Relaxed structures from a DFT study of Se on Ge's site in Ge (Fd-3m)

They can include metastable forms and reference structures, such as a clean host or a free molecule. Learned potentials proposed many of the starting structures, and made any amorphous part.

A periodic cell (Ge53Se), relaxed in r2SCAN:
54
Lattice="8.5147 -8.5147 0 8.5147 0 8.5147 0 -8.5147 8.5147" pbc="T T T"
Ge 7.776 -6.349 2.161
Ge 4.988 -3.528 2.194
Ge 2.171 -0.743 2.165
Ge 9.205 -10.662 3.565
Ge 6.372 -7.829 3.562
Ge 3.547 -4.972 3.572
Ge 7.812 -9.22 4.977
Ge 4.976 -6.376 4.984
Ge 10.65 -6.382 4.976
Ge 7.831 -3.575 4.976
Ge 2.145 -3.543 4.987
Ge 4.944 -0.687 4.98
Ge 9.187 -13.493 6.388
Ge 6.39 -10.645 6.393
Ge 12.072 -10.644 6.422
Ge 3.543 -7.851 6.383
Ge 9.232 -7.802 6.404
Ge 6.389 -4.963 6.419
Ge 7.17 -1.351 7.097
Ge 7.805 -12.055 7.814
Ge 4.982 -9.229 7.813
Ge 10.647 -9.22 7.819
Ge 2.13 -6.395 7.786
Ge 7.812 -6.388 7.817
Ge 13.477 -6.345 7.822
Ge 4.915 -3.604 7.844
Ge 10.689 -3.557 7.823
Se 9.108 -16.444 9.136
Ge 6.378 -13.45 9.247
Ge 3.583 -10.652 9.246
Ge 9.229 -10.642 9.242
Ge 6.393 -7.806 9.244
Ge 12.068 -7.791 9.234
Ge 9.241 -4.966 9.234
Ge 12.025 -13.523 9.28
Ge 14.883 -10.666 9.253
Ge 13.477 -9.23 10.634
Ge 7.804 -3.556 10.635
Ge 10.63 -12.071 10.656
Ge 7.799 -9.237 10.653
Ge 4.963 -6.402 10.657
Ge 10.646 -6.386 10.655
Ge 12.037 -16.304 12.074
Ge 9.241 -13.513 12.071
Ge 14.899 -13.474 12.056
Ge 12.074 -10.652 12.054
Ge 6.409 -10.622 12.141
Ge 9.225 -7.81 12.066
Ge 13.489 -12.061 13.477
Ge 10.647 -9.249 13.452
Ge 7.789 -6.386 13.454
Ge 14.865 -16.238 14.896
Ge 12.079 -13.468 14.916
Ge 9.31 -10.686 14.895

A periodic cell (Ge53Se, charge +2), relaxed in HSE06:
54
Lattice="8.5147 -8.5147 0 8.5147 0 8.5147 0 -8.5147 8.5147" pbc="T T T"
Ge 4.969 -3.546 2.125
Ge 7.738 -6.322 2.202
Ge 2.197 -0.777 2.205
Ge 3.545 -4.967 3.532
Ge 9.17 -10.658 3.566
Ge 6.368 -7.856 3.566
Ge 4.978 -6.357 4.946
Ge 7.786 -3.557 4.945
Ge 2.152 -3.534 4.945
Ge 4.959 -0.734 4.947
Ge 7.798 -9.229 4.994
Ge 10.65 -6.38 4.992
Ge 9.194 -13.462 6.361
Ge 6.38 -10.653 6.403
Ge 12.054 -10.632 6.39
Ge 3.573 -7.84 6.361
Ge 9.225 -7.803 6.391
Ge 6.399 -4.972 6.39
Ge 2.233 -6.287 7.715
Ge 7.7 -0.809 7.717
Ge 7.818 -12.047 7.806
Ge 4.988 -9.215 7.807
Ge 10.64 -9.218 7.795
Ge 7.81 -6.388 7.795
Ge 13.463 -6.393 7.807
Ge 10.632 -3.561 7.807
Ge 4.969 -3.545 7.769
Se 9.23 -16.314 9.17
Ge 6.377 -13.469 9.188
Ge 3.561 -10.652 9.189
Ge 9.23 -10.629 9.223
Ge 6.403 -7.8 9.224
Ge 12.049 -7.806 9.225
Ge 9.221 -4.977 9.225
Ge 12.093 -13.454 9.285
Ge 14.872 -10.668 9.29
Ge 10.645 -12.03 10.639
Ge 7.808 -9.224 10.627
Ge 13.444 -9.224 10.643
Ge 5.003 -6.386 10.641
Ge 10.643 -6.383 10.629
Ge 7.802 -3.582 10.642
Ge 6.393 -10.639 12.047
Ge 9.226 -7.803 12.041
Ge 12.082 -16.269 12.081
Ge 9.277 -13.465 12.078
Ge 14.896 -13.478 12.092
Ge 12.065 -10.649 12.091
Ge 13.481 -12.063 13.493
Ge 10.633 -9.212 13.454
Ge 7.817 -6.398 13.455
Ge 14.879 -16.284 14.876
Ge 12.068 -13.471 14.918
Ge 9.257 -10.659 14.876

A periodic cell (Ge53Se, charge +1, net moment 1 μB), relaxed in HSE06:
54
Lattice="8.5147 -8.5147 0 8.5147 0 8.5147 0 -8.5147 8.5147" pbc="T T T"
Ge 4.97 -3.544 2.136
Ge 7.709 -6.274 2.18
Ge 2.239 -0.807 2.18
Ge 3.547 -4.968 3.544
Ge 9.213 -10.656 3.559
Ge 6.374 -7.816 3.559
Ge 7.809 -9.221 4.964
Ge 4.965 -6.372 4.963
Ge 10.639 -6.389 4.967
Ge 2.141 -3.551 4.963
Ge 7.794 -3.541 4.96
Ge 4.972 -0.721 4.961
Ge 9.19 -13.47 6.373
Ge 6.389 -10.64 6.384
Ge 12.062 -10.639 6.389
Ge 3.56 -7.837 6.373
Ge 9.224 -7.805 6.39
Ge 6.391 -4.965 6.389
Ge 2.185 -6.329 7.731
Ge 7.743 -0.773 7.714
Ge 7.803 -12.046 7.801
Ge 4.984 -9.224 7.802
Ge 10.643 -9.222 7.794
Ge 7.807 -6.385 7.793
Ge 13.467 -6.386 7.804
Ge 10.644 -3.563 7.803
Ge 4.966 -3.549 7.791
Se 9.217 -16.327 9.218
Ge 6.356 -13.45 9.203
Ge 3.579 -10.672 9.202
Ge 9.228 -10.634 9.222
Ge 6.396 -7.8 9.223
Ge 12.054 -7.807 9.225
Ge 9.223 -4.974 9.224
Ge 12.07 -13.474 9.269
Ge 14.893 -10.65 9.264
Ge 10.637 -12.044 10.643
Ge 7.806 -9.223 10.628
Ge 13.466 -9.217 10.643
Ge 4.986 -6.392 10.644
Ge 10.647 -6.382 10.631
Ge 7.812 -3.563 10.642
Ge 9.226 -7.803 12.045
Ge 12.08 -16.304 12.077
Ge 9.24 -13.463 12.078
Ge 14.898 -13.475 12.075
Ge 6.394 -10.634 12.057
Ge 12.068 -10.647 12.075
Ge 13.481 -12.063 13.486
Ge 10.639 -9.219 13.453
Ge 7.809 -6.391 13.453
Ge 14.887 -16.289 14.884
Ge 12.061 -13.484 14.901
Ge 9.257 -10.657 14.883

A periodic cell (Ge53Se), relaxed in HSE06:
54
Lattice="8.5147 -8.5147 0 8.5147 0 8.5147 0 -8.5147 8.5147" pbc="T T T"
Ge 2.281 -0.827 2.149
Ge 7.678 -6.206 2.155
Ge 4.967 -3.544 2.171
Ge 9.254 -10.642 3.558
Ge 6.375 -7.752 3.553
Ge 3.535 -4.967 3.577
Ge 7.815 -9.195 4.929
Ge 10.621 -6.391 4.943
Ge 4.938 -6.384 5.001
Ge 2.119 -3.56 4.997
Ge 7.795 -3.52 4.995
Ge 4.975 -0.706 4.988
Ge 9.174 -13.482 6.404
Ge 6.392 -10.614 6.355
Ge 12.06 -10.64 6.404
Ge 3.526 -7.835 6.411
Ge 9.215 -7.796 6.392
Ge 6.374 -4.955 6.405
Ge 7.783 -0.723 7.723
Ge 7.778 -12.03 7.794
Ge 4.975 -9.236 7.8
Ge 10.636 -9.214 7.8
Ge 2.112 -6.378 7.787
Ge 7.797 -6.378 7.803
Ge 13.462 -6.366 7.794
Ge 10.656 -3.56 7.797
Ge 4.951 -3.548 7.827
Ge 6.321 -13.413 9.213
Ge 3.605 -10.702 9.221
Ge 9.215 -10.633 9.224
Ge 14.907 -10.621 9.244
Ge 6.378 -7.8 9.226
Ge 12.056 -7.792 9.223
Ge 9.223 -4.961 9.225
Se 9.179 -16.347 9.323
Ge 12.034 -13.491 9.27
Ge 7.794 -9.22 10.636
Ge 13.484 -9.191 10.644
Ge 10.646 -6.371 10.638
Ge 7.822 -3.532 10.642
Ge 10.618 -12.046 10.656
Ge 4.963 -6.395 10.656
Ge 12.072 -16.337 12.082
Ge 14.896 -13.462 12.055
Ge 9.193 -13.45 12.086
Ge 6.391 -10.627 12.084
Ge 12.067 -10.629 12.057
Ge 9.219 -7.796 12.053
Ge 13.478 -12.05 13.471
Ge 10.638 -9.219 13.455
Ge 7.794 -6.376 13.451
Ge 14.891 -16.285 14.896
Ge 12.051 -13.484 14.873
Ge 9.254 -10.643 14.902

A periodic cell (Ge53Se, charge +2), relaxed in DD-RSH-CAM:
54
Lattice="8.5147 -8.5147 0 8.5147 0 8.5147 0 -8.5147 8.5147" pbc="T T T"
Ge 4.969 -3.546 2.125
Ge 7.738 -6.322 2.202
Ge 2.197 -0.777 2.205
Ge 3.545 -4.967 3.532
Ge 9.17 -10.658 3.566
Ge 6.368 -7.856 3.566
Ge 4.978 -6.357 4.946
Ge 7.786 -3.557 4.945
Ge 2.152 -3.534 4.945
Ge 4.959 -0.734 4.947
Ge 7.798 -9.229 4.994
Ge 10.65 -6.38 4.992
Ge 9.194 -13.462 6.361
Ge 6.38 -10.653 6.403
Ge 12.054 -10.632 6.39
Ge 3.573 -7.84 6.361
Ge 9.225 -7.803 6.391
Ge 6.399 -4.972 6.39
Ge 2.233 -6.287 7.715
Ge 7.7 -0.809 7.717
Ge 7.818 -12.047 7.806
Ge 4.988 -9.215 7.807
Ge 10.64 -9.218 7.795
Ge 7.81 -6.388 7.795
Ge 13.463 -6.393 7.807
Ge 10.632 -3.561 7.807
Ge 4.969 -3.545 7.769
Se 9.23 -16.314 9.17
Ge 6.377 -13.469 9.188
Ge 3.561 -10.652 9.189
Ge 9.23 -10.629 9.223
Ge 6.403 -7.8 9.224
Ge 12.049 -7.806 9.225
Ge 9.221 -4.977 9.225
Ge 12.093 -13.454 9.285
Ge 14.872 -10.668 9.29
Ge 10.645 -12.03 10.639
Ge 7.808 -9.224 10.627
Ge 13.444 -9.224 10.643
Ge 5.003 -6.386 10.641
Ge 10.643 -6.383 10.629
Ge 7.802 -3.582 10.642
Ge 6.393 -10.639 12.047
Ge 9.226 -7.803 12.041
Ge 12.082 -16.269 12.081
Ge 9.277 -13.465 12.078
Ge 14.896 -13.478 12.092
Ge 12.065 -10.649 12.091
Ge 13.481 -12.063 13.493
Ge 10.633 -9.212 13.454
Ge 7.817 -6.398 13.455
Ge 14.879 -16.284 14.876
Ge 12.068 -13.471 14.918
Ge 9.257 -10.659 14.876

A periodic cell (Ge53Se, charge +1, net moment 1 μB), relaxed in DD-RSH-CAM:
54
Lattice="8.5147 -8.5147 0 8.5147 0 8.5147 0 -8.5147 8.5147" pbc="T T T"
Ge 4.97 -3.544 2.136
Ge 7.709 -6.274 2.18
Ge 2.239 -0.807 2.18
Ge 3.547 -4.968 3.544
Ge 9.213 -10.656 3.559
Ge 6.374 -7.816 3.559
Ge 7.809 -9.221 4.964
Ge 4.965 -6.372 4.963
Ge 10.639 -6.389 4.967
Ge 2.141 -3.551 4.963
Ge 7.794 -3.541 4.96
Ge 4.972 -0.721 4.961
Ge 9.19 -13.47 6.373
Ge 6.389 -10.64 6.384
Ge 12.062 -10.639 6.389
Ge 3.56 -7.837 6.373
Ge 9.224 -7.805 6.39
Ge 6.391 -4.965 6.389
Ge 2.185 -6.329 7.731
Ge 7.743 -0.773 7.714
Ge 7.803 -12.046 7.801
Ge 4.984 -9.224 7.802
Ge 10.643 -9.222 7.794
Ge 7.807 -6.385 7.793
Ge 13.467 -6.386 7.804
Ge 10.644 -3.563 7.803
Ge 4.966 -3.549 7.791
Se 9.217 -16.327 9.218
Ge 6.356 -13.45 9.203
Ge 3.579 -10.672 9.202
Ge 9.228 -10.634 9.222
Ge 6.396 -7.8 9.223
Ge 12.054 -7.807 9.225
Ge 9.223 -4.974 9.224
Ge 12.07 -13.474 9.269
Ge 14.893 -10.65 9.264
Ge 10.637 -12.044 10.643
Ge 7.806 -9.223 10.628
Ge 13.466 -9.217 10.643
Ge 4.986 -6.392 10.644
Ge 10.647 -6.382 10.631
Ge 7.812 -3.563 10.642
Ge 9.226 -7.803 12.045
Ge 12.08 -16.304 12.077
Ge 9.24 -13.463 12.078
Ge 14.898 -13.475 12.075
Ge 6.394 -10.634 12.057
Ge 12.068 -10.647 12.075
Ge 13.481 -12.063 13.486
Ge 10.639 -9.219 13.453
Ge 7.809 -6.391 13.453
Ge 14.887 -16.289 14.884
Ge 12.061 -13.484 14.901
Ge 9.257 -10.657 14.883

A periodic cell (Ge53Se), relaxed in DD-RSH-CAM:
54
Lattice="8.5147 -8.5147 0 8.5147 0 8.5147 0 -8.5147 8.5147" pbc="T T T"
Ge 2.281 -0.827 2.149
Ge 7.678 -6.206 2.155
Ge 4.967 -3.544 2.171
Ge 9.254 -10.642 3.558
Ge 6.375 -7.752 3.553
Ge 3.535 -4.967 3.577
Ge 7.815 -9.195 4.929
Ge 10.621 -6.391 4.943
Ge 4.938 -6.384 5.001
Ge 2.119 -3.56 4.997
Ge 7.795 -3.52 4.995
Ge 4.975 -0.706 4.988
Ge 9.174 -13.482 6.404
Ge 6.392 -10.614 6.355
Ge 12.06 -10.64 6.404
Ge 3.526 -7.835 6.411
Ge 9.215 -7.796 6.392
Ge 6.374 -4.955 6.405
Ge 7.783 -0.723 7.723
Ge 7.778 -12.03 7.794
Ge 4.975 -9.236 7.8
Ge 10.636 -9.214 7.8
Ge 2.112 -6.378 7.787
Ge 7.797 -6.378 7.803
Ge 13.462 -6.366 7.794
Ge 10.656 -3.56 7.797
Ge 4.951 -3.548 7.827
Ge 6.321 -13.413 9.213
Ge 3.605 -10.702 9.221
Ge 9.215 -10.633 9.224
Ge 14.907 -10.621 9.244
Ge 6.378 -7.8 9.226
Ge 12.056 -7.792 9.223
Ge 9.223 -4.961 9.225
Se 9.179 -16.347 9.323
Ge 12.034 -13.491 9.27
Ge 7.794 -9.22 10.636
Ge 13.484 -9.191 10.644
Ge 10.646 -6.371 10.638
Ge 7.822 -3.532 10.642
Ge 10.618 -12.046 10.656
Ge 4.963 -6.395 10.656
Ge 12.072 -16.337 12.082
Ge 14.896 -13.462 12.055
Ge 9.193 -13.45 12.086
Ge 6.391 -10.627 12.084
Ge 12.067 -10.629 12.057
Ge 9.219 -7.796 12.053
Ge 13.478 -12.05 13.471
Ge 10.638 -9.219 13.455
Ge 7.794 -6.376 13.451
Ge 14.891 -16.285 14.896
Ge 12.051 -13.484 14.873
Ge 9.254 -10.643 14.902
